Computed properties of InYAl4 (P-3m1)

This crystal was derived from MgYAl4 (P-3m1) by replacing Mg by In.

How was it computed?
Structure relaxed by r2SCAN in our DFT code. Also run on that structure: vdW-DF3-opt2 (Quantum ESPRESSO). Relaxed separately: PBEsol (our DFT code) and the machine-learned potential PET-OMat-S.

Computing times, on virtual CPUs of a shared AMD EPYC server
Method | k-points | One run
r2SCAN (our DFT code) | 7×7×4 | 53 s on 1 CPU
PBEsol (our DFT code) | 7×7×4 | 24 s on 1 CPU
vdW-DF3-opt2 (Quantum ESPRESSO) | 7×7×4 | not given
SCAN (VASP) | 7×7×4 | not given
HSE06 (our DFT code) | 7×7×4 | 40 s on 6 CPUs
HSE12s (our DFT code) | 7×7×4 | 40 s on 6 CPUs
PET-OMat-S | n/a | under 1 s on 1 CPU
One run is the wall time to compute the 12-atom cell from scratch, at fixed geometry with those k-points, plus any analysis of its bands, orbitals and charges, which differs between methods.

vdW-DF3-opt2 is a nonlocal van der Waals functional of the third generation, whose exchange and kernel were fitted together to molecular dimers. The density of states is a broadened average over interpolated bands, and can be 20% or more from the value at the Fermi level itself.

Where are the atoms?
The crystal is trigonal (P-3m1). Its primitive cell in POSCAR format:
InYAl4
1.0
5.6491 0 0
-2.8245 4.8922 0
0 0 8.5969
In Al Y
2 8 2
Direct
0.3333 0.6667 0.4412
0.6667 0.3333 0.5588
0 0 0
0 0 0.5
0.1711 0.8289 0.7506
0.8289 0.1711 0.2494
0.1711 0.3422 0.7506
0.8289 0.6578 0.2494
0.6578 0.8289 0.7506
0.3422 0.1711 0.2494
0.3333 0.6667 0.0694
0.6667 0.3333 0.9306

What does the calculation predict?
Formation energy (eV/atom): r2SCAN gives −0.231, PBEsol gives −0.225, PET-OMat-S gives −0.218
Volume per atom (Å³): r2SCAN gives 19.80, PBEsol gives 19.62, PET-OMat-S gives 20.32
Bulk modulus (GPa): PET-OMat-S gives 62
Density of states within 0.4 eV of E_F (states/eV per atom): r2SCAN gives 0.47, PBEsol gives 0.50, vdW-DF3-opt2 gives 0.51
Highest phonon at Γ (cm⁻¹): PBEsol gives 385, PET-OMat-S gives 361

It has no band gap in r2SCAN, and the states at the Fermi level are mainly Al p and Y d. It has none in HSE06 or HSE12s either.

What is known of its stability?
At 0 K, PBEsol finds almost no stiffness against one strain, though PBEsol in the program Quantum ESPRESSO finds no imaginary vibration at the zone centre.